Triclinic SrMg5SeS5 from first principles

This crystal was modelled from SrCa5Se6 (C2/m) by replacing Ca by Mg, then replacing 83.3% of the Se by S in an ordered pattern.

Structure relaxed by HSE06 in the program VASP. Relaxed separately: r2SCAN (VASP) and the machine-learned potential PET-OMAD-S.

Computing times, on virtual CPUs of a shared AMD EPYC server
Method | k-points | One run
HSE06 (VASP) | 3×3×3 | not given
r2SCAN (VASP) | 4×4×4 | not given
SCAN+rVV10 (VASP) | 4×4×4 | not given
GLLB-SC (GPAW) | 4×4×4 | 3.5 min on 2 CPUs
ωB97X (VASP) | 3×3×2 | not given
PET-OMAD-S | n/a | under 1 s on 1 CPU
One run is the wall time to compute the 12-atom cell from scratch, at fixed geometry with those k-points, plus any analysis of its bands, orbitals and charges, which differs between methods. Semilocal runs correct the energies, forces and stresses of HSE06 (VASP) for a coarse k-mesh, and a single run's time leaves them out.

The formation energy's elemental references include the S8 molecule. The HSE06 k-mesh is coarse, which can put its gap about 0.05 eV off.

The crystal is triclinic (P1). Its primitive cell in POSCAR format:
SrMg5SeS5
1.0
3.2983 -5.7334 -0.0055
3.3023 5.7357 0.018
-2.1898 0.012 6.2111
Mg S Se Sr
5 5 1 1
Direct
0.4919 0.506 0.5007
0.6634 0.3268 0.0049
0.3403 0.673 0.0053
0.83 0.1534 0.4957
0.1754 0.841 0.4979
0.2623 0.2596 0.7281
0.7322 0.7335 0.2654
0.0895 0.4468 0.2597
0.4441 0.086 0.2564
0.5574 0.9115 0.7425
0.9107 0.5544 0.7402
0.0028 0.0081 0.0034

Property | Method and value
Band gap (eV) | HSE06 gives 3.83, r2SCAN gives 3.49
Formation energy (eV/atom) | HSE06 gives −1.604, r2SCAN gives −1.715, PET-OMAD-S gives −1.534
Volume per atom (Å³) | HSE06 gives 19.60, r2SCAN gives 19.69, PET-OMAD-S gives 19.36
Bulk modulus (GPa) | PET-OMAD-S gives 67

In HSE06 the gap is indirect; the valence edge is mainly S p and Se p. ωB97X typically makes a semiconductor's gap 4.2 eV too wide. The hybrid ωB97X in the program VASP disagrees on the band gap, giving 8.72 eV. GLLB-SC in the program GPAW disagrees on the band gap, giving 5.46 eV.

At 0 K, PET-OMAD-S finds no imaginary vibration at the zone centre. Its HSE06 energy of mixing from SrMg5Se6 and SrMg5S6 in the C2/m structure is +6 meV/atom.